Tetragonal RuCu4 from first principles

The starting structure is that of Ru2Al3 (I4/mmm), with Al replaced by Cu and half of the Ru replaced by Cu in one ordered arrangement.

Method
The geometry is from r2SCAN (500 eV cutoff) under symmetry constraints. Values from PBEsol follow a separate relaxation.

Computing times, on virtual CPUs of a shared Intel Xeon server
Method | k-points | One run
r2SCAN | 15×15×15 | 2.2 min on 2 CPUs
PBEsol | 15×15×15 | 3.7 min on 1 CPU
r2SCAN+SOC | 15×15×15 | 2.6 min on 8 CPUs
HSE06 | 12×12×12 | 78 s on 12 CPUs
One run is the wall time to compute the 5-atom cell from scratch, at fixed geometry with those k-points, plus any analysis of its bands, orbitals and charges, which differs between methods.

The plasma energy is the unscreened one, from the bands' slopes on the Fermi surface, which was sampled on a fine grid of its own, and not on the k-mesh. It is not the plasmon's energy, which is shifted by transitions between bands. Among metals that have been measured, Drude fits to optical data mostly come within 10% of such values for simple and noble metals. They are up to about 40% lower for transition metals and their compounds, and lower still for strongly correlated ones. The mean over directions is a root mean square, and can be far from the value in any one direction: here the values in the basal plane and along c differ by a factor of up to 1.5. The resistivity is only the part that phonons cause in a perfect, ordered crystal, by the Boltzmann equation with harmonic phonons and no thermal expansion. In tests, half of 74 compounds measured 1.1 to 2 times r2SCAN's value, or 1.2 to 2.1 times PBEsol's, in part from their defects. A quarter measured more, carbides often several times as much, and a few about a third less than was computed. The mean over directions is the inverse of the mean conductivity, and is near a polycrystal's value.

Properties
Property | r2SCAN | PBEsol
Formation energy (eV/atom) | 0.145 | 0.149
Volume per atom (Å³) | 11.95 | 11.81
Resistivity from phonons at 300 K (mean over directions), in μΩ cm | 13.65 | 11.69
Drude plasma energy (mean over directions), in eV | 6.40 | 6.34

It has no band gap in r2SCAN. It has none in HSE06 either.

Stability
At 0 K, r2SCAN finds no imaginary vibration in a supercell of 625 atoms. In r2SCAN it is unstable against its elements.

Structure
data_RuCu4
_symmetry_space_group_name_H-M 'I4/mmm'
_symmetry_Int_Tables_number 139
_cell_length_a 2.541
_cell_length_b 2.541
_cell_length_c 18.511
_cell_angle_alpha 90
_cell_angle_beta 90
_cell_angle_gamma 90
loop_
_atom_site_label
_atom_site_fract_x
_atom_site_fract_y
_atom_site_fract_z
Cu1 0 0 0.3944
Cu2 0 0 0.2022
Ru1 0 0 0